Relaxed structures: SnGeSb2TeSe4

In SnGeSb2TeSe4, every Sn atom was replaced by Mn, Pt or Pb. Each began in the structure of SnGeSb2TeSe4, and the atoms and the lattice relaxed within its symmetry.

SnGeSb2TeSe4 (Cm), unstable to distortion according to a learned potential, relaxed in r2SCAN (VASP):
{"group": "Cm", "cell": {"a": 13.264, "b": 5.927, "c": 9.262, "beta": 134.14}, "sites": [["Ge", "2a", 0.0864, 0, 0.3592], ["Sb", "2a", 0.171, 0.5, 0.7753], ["Sb", "2a", 0.3089, 0, 0.2002], ["Se", "2a", 0.0154, 0, 0.0286], ["Se", "2a", 0.0891, 0.5, 0.3965], ["Se", "2a", 0.2093, 0, 0.8193], ["Se", "2a", 0.4153, 0, 0.6135], ["Sn", "2a", 0.4856, 0, 0.9789], ["Te", "2a", 0.319, 0.5, 0.2286]]}

MnGeSb2TeSe4 (Cm), spin-polarized, unstable to distortion according to a learned potential, relaxed in PBE (VASP):
{"group": "Cm", "cell": {"a": 12.805, "b": 5.888, "c": 9.093, "beta": 134.55}, "sites": [["Ge", "2a", 0.118, 0, 0.8461], ["Mn", "2a", 0.4785, 0, 0.988], ["Sb", "2a", 0.2079, 0.5, 0.5984], ["Sb", "2a", 0.321, 0, 0.4283], ["Se", "2a", 0.0892, 0.5, 0.8025], ["Se", "2a", 0.2161, 0, 0.6181], ["Se", "2a", 0.3922, 0, 0.1789], ["Se", "2a", 0.493, 0.5, 0.9815], ["Te", "2a", 0.2841, 0.5, 0.3583]]}

PtGeSb2TeSe4 (Cm), unstable to distortion according to a learned potential, relaxed in PBE (VASP):
{"group": "Cm", "cell": {"a": 12.47, "b": 5.896, "c": 8.825, "beta": 132.68}, "sites": [["Ge", "2a", 0.2702, 0, 0.1527], ["Pt", "2a", 0.003, 0.5, 0.0106], ["Sb", "2a", 0.1012, 0, 0.4059], ["Sb", "2a", 0.3932, 0.5, 0.5828], ["Se", "2a", 0.0088, 0, 0.016], ["Se", "2a", 0.0925, 0.5, 0.3659], ["Se", "2a", 0.2322, 0, 0.831], ["Se", "2a", 0.2737, 0.5, 0.1898], ["Te", "2a", 0.4251, 0, 0.6454]]}

PbGeSb2TeSe4 (Cm), unstable to distortion according to a learned potential, relaxed in PBE (VASP):
{"group": "Cm", "cell": {"a": 13.422, "b": 5.997, "c": 9.547, "beta": 134.42}, "sites": [["Ge", "2a", 0.091, 0, 0.8178], ["Pb", "2a", 0.4804, 0, 0.9874], ["Sb", "2a", 0.1737, 0.5, 0.5633], ["Sb", "2a", 0.315, 0, 0.4258], ["Se", "2a", 0.0194, 0, 0.9987], ["Se", "2a", 0.0883, 0.5, 0.7789], ["Se", "2a", 0.2003, 0, 0.5846], ["Se", "2a", 0.4141, 0, 0.2279], ["Te", "2a", 0.3177, 0.5, 0.4156]]}
